Relaxed structures: YScV2O6

In YScV2O6, the spins of the V atoms were started parallel, alternating in sign from one plane of V to the next, or absent. The atoms, the lattice and the sizes of the moments relaxed in each state.

YScV2O6 (P-3m1), spins ferromagnetic, unstable to distortion according to a learned potential, relaxed in PBE (VASP):
{"group": "P-3m1", "cell": {"a": 3.363, "c": 12.249}, "sites": [["O", "2c", 0, 0, 0.2433], ["O", "2d", "1/3", "2/3", 0.0799], ["O", "2d", "1/3", "2/3", 0.4083], ["Sc", "1a", 0, 0, 0], ["V", "2d", "1/3", "2/3", 0.2436], ["Y", "1b", 0, 0, 0.5]]}

YScV2O6 (P-3m1), spins alternating (0001) planes, relaxed in PBE (VASP):
{"group": "P-3m1", "cell": {"a": 3.364, "c": 12.244}, "sites": [["O", "2c", 0, 0, 0.2433], ["O", "2d", "1/3", "2/3", 0.0799], ["O", "2d", "1/3", "2/3", 0.4083], ["Sc", "1a", 0, 0, 0], ["V", "2d", "1/3", "2/3", 0.2436], ["Y", "1b", 0, 0, 0.5]]}

YScV2O6 (P-3m1), no spin, relaxed in PBE (VASP):
{"group": "P-3m1", "cell": {"a": 3.35, "c": 12.198}, "sites": [["O", "2c", 0, 0, 0.2432], ["O", "2d", "1/3", "2/3", 0.0804], ["O", "2d", "1/3", "2/3", 0.4076], ["Sc", "1a", 0, 0, 0], ["V", "2d", "1/3", "2/3", 0.2433], ["Y", "1b", 0, 0, 0.5]]}
